Relaxed structures: Cs2SnBr2I4

Films of Cs2SnBr2I4 with (101) faces were cut to different thicknesses. Each has the bulk's composition, and bare surfaces. Indices refer to the conventional cell of the ordered crystal (I4/mmm). On the cubic axes of the simpler crystal in which Br and I aren't told apart, (101) is of the type {111}. The in-plane lattice was held at the bulk's, and all atoms relaxed.

The (101) surface of Cs2SnBr2I4 (I4/mmm), 6.8 Å film, relaxed in PBE (VASP):
9
Lattice="8.3509 -0.0002 0 -4.1527 7.2452 0 0 0 16.4123" pbc="T T F"
I 4.07 0.119 6.457
I 6.119 3.655 6.457
Cs 8.28 0.041 6.848
Br 2.174 3.579 6.788
Sn 4.153 2.433 8.206
Br 6.131 1.286 9.624
Cs 0.025 4.824 9.565
I 2.186 1.21 9.956
I 4.235 4.746 9.956

The (101) surface of Cs2SnBr2I4 (I4/mmm), 13.6 Å film, relaxed in PBE (VASP):
18
Lattice="8.3509 -0.0002 0 -4.1527 7.2452 0 0 0 23.2369" pbc="T T F"
I 4.075 0.101 6.438
I 6.137 3.66 6.438
Cs 8.272 0.045 6.836
Br 2.162 3.586 6.795
Sn 4.163 2.427 8.145
Br 6.123 1.291 9.612
Cs 0.029 4.822 9.809
I 2.214 1.204 9.933
I 4.255 4.725 9.933
I -0.148 2.573 13.304
I 1.893 6.094 13.304
Cs 4.078 2.476 13.428
Br -2.016 6.007 13.625
Sn -0.056 4.872 15.092
Cs 8.338 0.007 16.401
Br 1.944 3.712 16.442
I -2.031 3.639 16.799
I 0.032 7.198 16.799

The (101) surface of Cs2SnBr2I4 (I4/mmm), 20.5 Å film, relaxed in PBE (VASP):
27
Lattice="8.3509 -0.0002 0 -4.1527 7.2452 0 0 0 30.0614" pbc="T T F"
I 4.063 0.106 6.438
I 6.127 3.667 6.438
Cs 8.249 0.059 6.836
Br 2.146 3.596 6.775
Sn 4.141 2.44 8.132
Br 6.09 1.31 9.622
Cs 0.007 4.835 9.839
I 2.183 1.222 9.916
I 4.224 4.743 9.916
I -0.081 2.52 13.328
I 1.972 6.062 13.328
Cs 4.108 2.458 13.38
Br -1.971 5.981 13.535
Sn -0.046 4.865 15.031
Br 1.88 3.75 16.526
Cs 8.303 0.027 16.681
I -2.064 3.669 16.733
I -0.011 7.211 16.733
I 1.878 1.264 20.145
I 4.036 4.988 20.145
Cs -0.099 4.896 20.222
Br 6.322 1.176 20.439
Sn 8.271 0.046 21.93
Cs 4.163 2.427 23.226
Br -2.238 6.135 23.287
I -0.002 2.38 23.624
I 2.132 6.063 23.624
